Relaxed structures: Cd2SeTe

Superlattices of Cd2SeTe and Zn2SeTe were built with (001) interfaces. Each has n planes of Cd and then n of Zn, and n was varied. Each stands free: its atoms and lattice relaxed, so the two kinds of layer share one in-plane lattice. The two pure crystals are given unstrained, in the same structure.

ZnCdSeTe (Pmm2), 1 + 1 superlattice, relaxed in PBEsol (GPAW):
{"group": "Pmm2", "cell": {"a": 4.25, "b": 4.3, "c": 6.087}, "sites": [["Cd", "1c", 0.5, 0, 0.2687], ["Se", "1d", 0.5, 0.5, 0.5197], ["Te", "1a", 0, 0, 0.9775], ["Zn", "1b", 0, 0.5, 0.7341]]}

ZnCdSeTe (P-4m2), 2 + 2 superlattice, relaxed in PBEsol (GPAW):
{"group": "P-4m2", "cell": {"a": 4.277, "c": 12.175}, "sites": [["Cd", "2g", 0, 0.5, 0.6262], ["Se", "1b", 0.5, 0.5, 0], ["Se", "1c", 0.5, 0.5, 0.5], ["Te", "2e", 0, 0, 0.2297], ["Zn", "2g", 0, 0.5, 0.1068]]}

ZnCdSeTe (Pmm2), 3 + 3 superlattice, relaxed in PBEsol (GPAW):
{"group": "Pmm2", "cell": {"a": 4.269, "b": 4.285, "c": 18.255}, "sites": [["Cd", "1b", 0, 0.5, 0.2444], ["Cd", "1c", 0.5, 0, 0.076], ["Cd", "1c", 0.5, 0, 0.4359], ["Se", "1d", 0.5, 0.5, 0.1598], ["Se", "1d", 0.5, 0.5, 0.5203], ["Se", "1d", 0.5, 0.5, 0.8265], ["Te", "1a", 0, 0, 0.3398], ["Te", "1a", 0, 0, 0.6731], ["Te", "1a", 0, 0, 0.9796], ["Zn", "1b", 0, 0.5, 0.591], ["Zn", "1b", 0, 0.5, 0.898], ["Zn", "1c", 0.5, 0, 0.7557]]}

ZnCdSeTe (P-4m2), 4 + 4 superlattice, relaxed in PBEsol (GPAW):
{"group": "P-4m2", "cell": {"a": 4.277, "c": 24.346}, "sites": [["Cd", "2g", 0, 0.5, 0.4282], ["Cd", "2g", 0, 0.5, 0.6981], ["Se", "2f", 0.5, 0.5, 0.115], ["Se", "2f", 0.5, 0.5, 0.365], ["Te", "1a", 0, 0, 0], ["Te", "1d", 0, 0, 0.5], ["Te", "2e", 0, 0, 0.2299], ["Zn", "2g", 0, 0.5, 0.1684], ["Zn", "2g", 0, 0.5, 0.9383]]}
